Relaxed structures: NaMg2AlSeS3

Biaxial strain was applied to NaMg2AlSeS3 in the (010) plane. Positive strain is tensile. Indices refer to the conventional cell of the ordered crystal (Cm). On the tetragonal axes of the simpler crystal in which Se and S aren't told apart, (010) is of the type {110}. The atoms and the rest of the lattice relaxed, so that the only stress is the imposed one.

NaMg2AlSeS3 (Cm), relaxed in HSE06 (VASP):
{"group": "Cm", "cell": {"a": 8.499, "b": 8.568, "c": 6.636, "beta": 128.77}, "sites": [["Al", "2a", 0.4909, 0, 0.9951], ["Mg", "4b", 0.0042, 0.257, 0.5082], ["Na", "2a", 0.0031, 0, 0.9833], ["S", "2a", 0.4092, 0, 0.259], ["S", "4b", 0.3698, 0.216, 0.7463], ["Se", "2a", 0.3488, 0.5, 0.2538]]}

NaMg2AlSeS3 (Cm), relaxed in r2SCAN (VASP):
{"group": "Cm", "cell": {"a": 8.505, "b": 8.576, "c": 6.613, "beta": 128.98}, "sites": [["Al", "2a", 0.4909, 0, 0.9952], ["Mg", "4b", 0.0042, 0.2569, 0.5082], ["Na", "2a", 0.0026, 0, 0.9826], ["S", "2a", 0.4085, 0, 0.2588], ["S", "4b", 0.3701, 0.2165, 0.7466], ["Se", "2a", 0.3494, 0.5, 0.2536]]}

NaMg2AlSeS3 (Cm), -2% biaxial strain in the (010) plane, relaxed in HSE06 (VASP):
{"group": "Cm", "cell": {"a": 8.332, "b": 8.759, "c": 6.502, "beta": 128.8}, "sites": [["Al", "2a", 0.492, 0, 0.9969], ["Mg", "4b", 0.0021, 0.2572, 0.5042], ["Na", "2a", 0.4934, 0.5, 0.9621], ["S", "2a", 0.409, 0, 0.2652], ["S", "4b", 0.3728, 0.2147, 0.753], ["Se", "2a", 0.3557, 0.5, 0.2613]]}

NaMg2AlSeS3 (Cm), -2% biaxial strain in the (010) plane, relaxed in PBEsol (VASP):
{"group": "Cm", "cell": {"a": 8.403, "b": 8.871, "c": 6.404, "beta": 129.92}, "sites": [["Al", "2a", 0.4923, 0, 0.9977], ["Mg", "4b", 0.0019, 0.2574, 0.504], ["Na", "2a", 0.4894, 0.5, 0.9534], ["S", "2a", 0.4092, 0, 0.2682], ["S", "4b", 0.3734, 0.2152, 0.7542], ["Se", "2a", 0.3584, 0.5, 0.2643]]}

NaMg2AlSeS3 (Cm), -2% biaxial strain in the (010) plane, relaxed in r2SCAN (VASP):
{"group": "Cm", "cell": {"a": 8.334, "b": 8.774, "c": 6.481, "beta": 128.99}, "sites": [["Al", "2a", 0.0077, 0.5, 0.0026], ["Mg", "4b", 0.4981, 0.2429, 0.4959], ["Na", "2a", 0.008, 0, 0.0409], ["S", "2a", 0.0915, 0.5, 0.7344], ["S", "4b", 0.1267, 0.2849, 0.246], ["Se", "2a", 0.1433, 0, 0.7384]]}

NaMg2AlSeS3 (Cm), -1% biaxial strain in the (010) plane, relaxed in HSE06 (VASP):
{"group": "Cm", "cell": {"a": 8.417, "b": 8.664, "c": 6.569, "beta": 128.8}, "sites": [["Al", "2a", 0.4914, 0, 0.996], ["Mg", "4b", 0.0031, 0.2571, 0.5063], ["Na", "2a", 0.4986, 0.5, 0.9729], ["S", "2a", 0.4092, 0, 0.2621], ["S", "4b", 0.3712, 0.2152, 0.7494], ["Se", "2a", 0.3522, 0.5, 0.2574]]}

NaMg2AlSeS3 (Cm), -1% biaxial strain in the (010) plane, relaxed in PBEsol (VASP):
{"group": "Cm", "cell": {"a": 8.489, "b": 8.766, "c": 6.469, "beta": 129.92}, "sites": [["Al", "2a", 0.4916, 0, 0.9964], ["Mg", "4b", 0.0033, 0.2573, 0.5066], ["Na", "2a", 0.4958, 0.5, 0.967], ["S", "2a", 0.4092, 0, 0.2645], ["S", "4b", 0.3713, 0.2159, 0.7497], ["Se", "2a", 0.3543, 0.5, 0.2596]]}

NaMg2AlSeS3 (Cm), -1% biaxial strain in the (010) plane, relaxed in r2SCAN (VASP):
{"group": "Cm", "cell": {"a": 8.419, "b": 8.678, "c": 6.547, "beta": 128.99}, "sites": [["Al", "2a", 0.4917, 0, 0.9965], ["Mg", "4b", 0.003, 0.257, 0.5064], ["Na", "2a", 0.4973, 0.5, 0.9702], ["S", "2a", 0.4086, 0, 0.2624], ["S", "4b", 0.3716, 0.2157, 0.7503], ["Se", "2a", 0.3531, 0.5, 0.2575]]}

NaMg2AlSeS3 (Cm), +1% biaxial strain in the (010) plane, relaxed in HSE06 (VASP):
{"group": "Cm", "cell": {"a": 8.587, "b": 8.479, "c": 6.701, "beta": 128.8}, "sites": [["Al", "2a", 0.4903, 0, 0.9942], ["Mg", "4b", 0.005, 0.2569, 0.5098], ["Na", "2a", 0.0076, 0, 0.9926], ["S", "2a", 0.4094, 0, 0.2563], ["S", "4b", 0.3685, 0.2167, 0.7435], ["Se", "2a", 0.3456, 0.5, 0.2503]]}

NaMg2AlSeS3 (Cm), +1% biaxial strain in the (010) plane, relaxed in PBEsol (VASP):
{"group": "Cm", "cell": {"a": 8.661, "b": 8.559, "c": 6.6, "beta": 129.92}, "sites": [["Al", "2a", 0.4904, 0, 0.9943], ["Mg", "4b", 0.0058, 0.2571, 0.5112], ["Na", "2a", 0.0067, 0, 0.9906], ["S", "2a", 0.4088, 0, 0.2575], ["S", "4b", 0.3678, 0.2174, 0.7422], ["Se", "2a", 0.3469, 0.5, 0.2509]]}

NaMg2AlSeS3 (Cm), +1% biaxial strain in the (010) plane, relaxed in r2SCAN (VASP):
{"group": "Cm", "cell": {"a": 8.589, "b": 8.487, "c": 6.679, "beta": 128.99}, "sites": [["Al", "2a", 0.4907, 0, 0.9948], ["Mg", "4b", 0.0051, 0.2568, 0.5102], ["Na", "2a", 0.0066, 0, 0.9904], ["S", "2a", 0.4088, 0, 0.2564], ["S", "4b", 0.3687, 0.2171, 0.744], ["Se", "2a", 0.3463, 0.5, 0.2501]]}

NaMg2AlSeS3 (Cm), +2% biaxial strain in the (010) plane, relaxed in HSE06 (VASP):
{"group": "Cm", "cell": {"a": 8.672, "b": 8.391, "c": 6.768, "beta": 128.8}, "sites": [["Al", "2a", 0.0102, 0.5, 0.0065], ["Mg", "4b", 0.4942, 0.2433, 0.4887], ["Na", "2a", 0.4884, 0.5, 0.999], ["S", "2a", 0.0903, 0.5, 0.7462], ["S", "4b", 0.1326, 0.2825, 0.2589], ["Se", "2a", 0.1575, 0, 0.753]]}

NaMg2AlSeS3 (Cm), +2% biaxial strain in the (010) plane, relaxed in PBEsol (VASP):
{"group": "Cm", "cell": {"a": 8.746, "b": 8.46, "c": 6.665, "beta": 129.92}, "sites": [["Al", "2a", 0.4898, 0, 0.9933], ["Mg", "4b", 0.0067, 0.2569, 0.5131], ["Na", "2a", 0.0118, 0, 0.001], ["S", "2a", 0.4088, 0, 0.2544], ["S", "4b", 0.3664, 0.2183, 0.7391], ["Se", "2a", 0.3435, 0.5, 0.2468]]}

NaMg2AlSeS3 (Cm), +2% biaxial strain in the (010) plane, relaxed in r2SCAN (VASP):
{"group": "Cm", "cell": {"a": 8.674, "b": 8.393, "c": 6.745, "beta": 128.99}, "sites": [["Al", "2a", 0.0102, 0.5, 0.0066], ["Mg", "4b", 0.4943, 0.2433, 0.4886], ["Na", "2a", 0.4878, 0.5, 0.9985], ["S", "2a", 0.091, 0.5, 0.7465], ["S", "4b", 0.1326, 0.2818, 0.2588], ["Se", "2a", 0.1571, 0, 0.7537]]}

NaMg2AlSeS3 (Cm), +2% biaxial strain in the (010) plane, other dimensions held, relaxed in HSE06 (VASP):
{"group": "Cm", "cell": {"a": 8.672, "b": 8.571, "c": 6.768, "beta": 128.8}, "sites": [["Al", "2a", 0.4902, 0, 0.9941], ["Mg", "4b", 0.005, 0.257, 0.5094], ["Na", "2a", 0.007, 0, 0.9923], ["S", "2a", 0.4112, 0, 0.2568], ["S", "4b", 0.3686, 0.2151, 0.7433], ["Se", "2a", 0.3444, 0.5, 0.2515]]}

NaMg2AlSeS3 (Cm), +2% biaxial strain in the (010) plane, other dimensions held, relaxed in PBEsol (VASP):
{"group": "Cm", "cell": {"a": 8.746, "b": 8.662, "c": 6.665, "beta": 129.92}, "sites": [["Al", "2a", 0.4902, 0, 0.9939], ["Mg", "4b", 0.0056, 0.2572, 0.5106], ["Na", "2a", 0.0063, 0, 0.9905], ["S", "2a", 0.4108, 0, 0.2582], ["S", "4b", 0.3679, 0.2157, 0.7419], ["Se", "2a", 0.3458, 0.5, 0.2525]]}

NaMg2AlSeS3 (Cm), +2% biaxial strain in the (010) plane, other dimensions held, relaxed in r2SCAN (VASP):
{"group": "Cm", "cell": {"a": 8.674, "b": 8.576, "c": 6.745, "beta": 128.99}, "sites": [["Al", "2a", 0.4904, 0, 0.9944], ["Mg", "4b", 0.0051, 0.2569, 0.5097], ["Na", "2a", 0.0062, 0, 0.9913], ["S", "2a", 0.4103, 0, 0.2565], ["S", "4b", 0.3688, 0.2156, 0.7436], ["Se", "2a", 0.3451, 0.5, 0.2513]]}
